Relaxed structures: LaV2Si2C

Shear strain was applied to LaV2Si2C between [100] and [001]. The strain is the decrease of the right angle between them, in hundredths of a radian. Indices refer to the conventional cell of the ordered crystal (P4/mmm). Only the atoms relaxed in the strained cells.

LaV2Si2C (P4/mmm), relaxed in PBEsol (GPAW):
{"group": "P4/mmm", "cell": {"a": 4.047, "c": 5.54}, "sites": [["C", "1b", 0, 0, 0.5], ["La", "1a", 0, 0, 0], ["Si", "2h", 0.5, 0.5, 0.2247], ["V", "2e", 0, 0.5, 0.5]]}

LaV2Si2C (P4/mmm), relaxed in vdW-DF3-opt1 (Quantum ESPRESSO):
{"group": "P4/mmm", "cell": {"a": 4.053, "c": 5.561}, "sites": [["C", "1b", 0, 0, 0.5], ["La", "1a", 0, 0, 0], ["Si", "2h", 0.5, 0.5, 0.2254], ["V", "2e", 0, 0.5, 0.5]]}

LaV2Si2C (P4/mmm), +2.4% shear strain between [100] and [001], relaxed in r2SCAN (VASP):
{"group": "P2/m", "cell": {"a": 4.075, "b": 4.075, "c": 5.583, "beta": 91.38}, "sites": [["C", "1c", 0, 0, 0.5], ["La", "1a", 0, 0, 0], ["Si", "2n", 0.4985, 0.5, 0.2265], ["V", "1f", 0, 0.5, 0.5], ["V", "1g", 0.5, 0, 0.5]]}

LaV2Si2C (P4/mmm), +2.4% shear strain between [100] and [001], relaxed in PBEsol (GPAW):
{"group": "P2/m", "cell": {"a": 4.048, "b": 4.047, "c": 5.541, "beta": 91.38}, "sites": [["C", "1c", 0, 0, 0.5], ["La", "1a", 0, 0, 0], ["Si", "2n", 0.4983, 0.5, 0.2247], ["V", "1f", 0, 0.5, 0.5], ["V", "1g", 0.5, 0, 0.5]]}

LaV2Si2C (P4/mmm), +2.4% shear strain between [100] and [001], relaxed in vdW-DF3-opt1 (Quantum ESPRESSO):
{"group": "P2/m", "cell": {"a": 4.054, "b": 4.053, "c": 5.562, "beta": 91.38}, "sites": [["C", "1c", 0, 0, 0.5], ["La", "1a", 0, 0, 0], ["Si", "2n", 0.4984, 0.5, 0.2254], ["V", "1f", 0, 0.5, 0.5], ["V", "1g", 0.5, 0, 0.5]]}
